Monoclinic Si2TeS3 from first principles

This crystal was built from SiS2 (Ibam) by replacing 25% of the S by Te in an ordered pattern.

How was it computed?
Our DFT code relaxed the cell in r2SCAN+D3(BJ), with our DFT code's soft PAW datasets, plane waves to 500 eV, Gaussian smearing of 0.02 eV. A copy was also relaxed with the hybrid HSE06+D3 (VASP) and rVV10 (our DFT code).

Computing times, on virtual CPUs of a shared AMD EPYC server
Method | k-points | One run
r2SCAN+D3(BJ) (our DFT code) | 6×6×6 | 93 s on 1 CPU
r2SCAN+D3(BJ) (VASP) | 6×6×6 | not given
rVV10 (our DFT code) | 6×6×6 | 47 s on 1 CPU
r2SCAN+D4 (VASP) | 6×6×6 | not given
HSE06+D3 (VASP) | 3×3×3 | not given
RPA@r2SCAN (VASP) | n/a | not given
One run is the wall time to compute the 6-atom cell from scratch, at fixed geometry with those k-points, plus any analysis of its bands, orbitals and charges, which differs between methods. Semilocal runs correct the energies, forces and stresses of HSE06+D3 (VASP) for a coarse k-mesh, and a single run's time leaves them out. The RPA's time for a cell covers about twenty starts of its program, on the primitive cell and several k-meshes, which count as one run.

Spin-orbit coupling is left out of the properties listed below, though the crystal holds Te. The formation energy's elemental references include the S8 molecule. HSE06+D3 (VASP): In tests on layered crystals, this functional mostly had a layer's own lattice within 1%, but put the layers 2 to 3% too far apart. The HSE06+D3 k-mesh is coarse, which can put its gap about 0.05 eV off.

Where are the atoms?
The crystal is monoclinic (Cm). Its primitive cell in fractional coordinates:
a, b, c = 6.541, 6.541, 6.614 Å; α, β, γ = 129.58°, 74.82°, 128.34°
Si 0.7542 0.7509 0.9914
Si 0.2406 0.2372 0.9914
Te 0.6369 0.7376 0.3745
S 0.3865 0.3093 0.6957
S 0.8861 0.2001 0.0861
S 0.0958 0.765 0.8608

Si has 3 S at 2.14 and 1 Te at 2.49 Å.

What is known of its stability?
At 0 K, r2SCAN+D3(BJ) finds no imaginary vibration at the zone centre, though rVV10 finds almost no stiffness against one strain. The RPA's numerical error is about 5 meV per atom in a crystal with a clear gap and 15 in one without, or at times three times that, so it doesn't resolve smaller differences. In RPA@r2SCAN (VASP), at the r2SCAN+D3(BJ) geometry, this crystal's formation energy from the elements is −0.642 eV/atom.

What does the calculation predict?
Property | r2SCAN+D3(BJ) | HSE06+D3 | rVV10
Band gap (eV) | 2.16 | 2.99 | 1.48
Formation energy (eV/atom) | −0.608 | n/a | −0.519
Volume per atom (Å³) | 27.80 | 29.71 | 27.70
Harmonic-mean electron mass (m_e) | 0.803 | n/a | 0.758

In r2SCAN+D3(BJ) the gap is indirect; the valence edge is mainly Te p and S p; the conduction edge is mainly Si s and S p. The cohesive energies that follow leave out zero-point motion and spin-orbit coupling. Auxiliary-field quantum Monte Carlo (AFQMC, in our DFT code with VASP) gives a cohesive energy of 4.05 ± 0.05 eV/atom at the r2SCAN+D3(BJ) geometry, while PBEsol gives 4.27, r2SCAN gives 3.97, Hartree-Fock gives 2.35 and the RPA on Hartree-Fock's orbitals gives 3.67.